Relaxed structures: WO3

In WO3, one W atom in 8 was replaced by Mn or Cd. All runs used one cell of 32 atoms, in which the atoms and the lattice relaxed.

WO3 (Pm-3m), relaxed in SCAN+rVV10 (VASP):
{"group": "Pm-3m", "cell": {"a": 3.796}, "sites": [["O", "3d", 0, 0, 0.5], ["W", "1a", 0, 0, 0]]}

WO3 (Pm-3m), relaxed in r2SCAN+rVV10 (VASP):
{"group": "Pm-3m", "cell": {"a": 3.795}, "sites": [["O", "3d", 0, 0, 0.5], ["W", "1a", 0, 0, 0]]}

WO3 (Pm-3m), relaxed in LDA (SIESTA):
{"group": "Pm-3m", "cell": {"a": 3.777}, "sites": [["O", "3d", 0, 0, 0.5], ["W", "1a", 0, 0, 0]]}

Mn substituting for W in WO3 (Pm-3m), 1 in 8, spin-polarized, relaxed in r2SCAN (VASP):
{"group": "Pm-3m", "cell": {"a": 7.589}, "sites": [["Mn", "1a", 0, 0, 0], ["O", "6e", 0, 0, 0.2494], ["O", "6f", 0.25, 0.5, 0.5], ["O", "12h", 0, 0.2507, 0.5], ["W", "1b", 0.5, 0.5, 0.5], ["W", "3c", 0, 0.5, 0.5], ["W", "3d", 0, 0, 0.5]]}

Mn substituting for W in WO3 (Pm-3m), 1 in 8, spin-polarized, relaxed in PBEsol (GPAW) (doubtful):
{"group": "Pm-3m", "cell": {"a": 7.566}, "sites": [["Mn", "1a", 0, 0, 0], ["O", "6e", 0, 0, 0.2479], ["O", "6f", 0.25, 0.5, 0.5], ["O", "12h", 0, 0.2504, 0.5], ["W", "1b", 0.5, 0.5, 0.5], ["W", "3c", 0, 0.5, 0.5], ["W", "3d", 0, 0, 0.5]]}

Mn substituting for W in WO3 (Pm-3m), 1 in 8, spin-polarized, relaxed in LDA (SIESTA) (doubtful):
{"group": "Pm-3m", "cell": {"a": 7.504}, "sites": [["Mn", "1a", 0, 0, 0], ["O", "6e", 0, 0, 0.2434], ["O", "6f", 0.25, 0.5, 0.5], ["O", "12h", 0, 0.25, 0.5], ["W", "1b", 0.5, 0.5, 0.5], ["W", "3c", 0, 0.5, 0.5], ["W", "3d", 0, 0, 0.5]]}

Cd substituting for W in WO3 (Pm-3m), 1 in 8, relaxed in r2SCAN (VASP):
{"group": "Pm-3m", "cell": {"a": 7.694}, "sites": [["Cd", "1a", 0, 0, 0], ["O", "6e", 0, 0, 0.2653], ["O", "6f", 0.2511, 0.5, 0.5], ["O", "12h", 0, 0.2531, 0.5], ["W", "1b", 0.5, 0.5, 0.5], ["W", "3c", 0, 0.5, 0.5], ["W", "3d", 0, 0, 0.5]]}

Cd substituting for W in WO3 (Pm-3m), 1 in 8, relaxed in PBEsol (GPAW):
{"group": "Pm-3m", "cell": {"a": 7.671}, "sites": [["Cd", "1a", 0, 0, 0], ["O", "6e", 0, 0, 0.2646], ["O", "6f", 0.251, 0.5, 0.5], ["O", "12h", 0, 0.2529, 0.5], ["W", "1b", 0.5, 0.5, 0.5], ["W", "3c", 0, 0.5, 0.5], ["W", "3d", 0, 0, 0.5]]}

Cd substituting for W in WO3 (Pm-3m), 1 in 8, relaxed in SCAN+rVV10 (VASP):
{"group": "Pm-3m", "cell": {"a": 7.666}, "sites": [["Cd", "1a", 0, 0, 0], ["O", "6e", 0, 0, 0.265], ["O", "6f", 0.251, 0.5, 0.5], ["O", "12h", 0, 0.253, 0.5], ["W", "1b", 0.5, 0.5, 0.5], ["W", "3c", 0, 0.5, 0.5], ["W", "3d", 0, 0, 0.5]]}

Cd substituting for W in WO3 (Pm-3m), 1 in 8, relaxed in r2SCAN+rVV10 (VASP):
{"group": "Pm-3m", "cell": {"a": 7.669}, "sites": [["Cd", "1a", 0, 0, 0], ["O", "6e", 0, 0, 0.2651], ["O", "6f", 0.251, 0.5, 0.5], ["O", "12h", 0, 0.253, 0.5], ["W", "1b", 0.5, 0.5, 0.5], ["W", "3c", 0, 0.5, 0.5], ["W", "3d", 0, 0, 0.5]]}

Cd substituting for W in WO3 (Pm-3m), 1 in 8, relaxed in LDA (SIESTA):
{"group": "Pm-3m", "cell": {"a": 7.618}, "sites": [["Cd", "1a", 0, 0, 0], ["O", "6e", 0, 0, 0.264], ["O", "6f", 0.2509, 0.5, 0.5], ["O", "12h", 0, 0.2526, 0.5], ["W", "1b", 0.5, 0.5, 0.5], ["W", "3c", 0, 0.5, 0.5], ["W", "3d", 0, 0, 0.5]]}
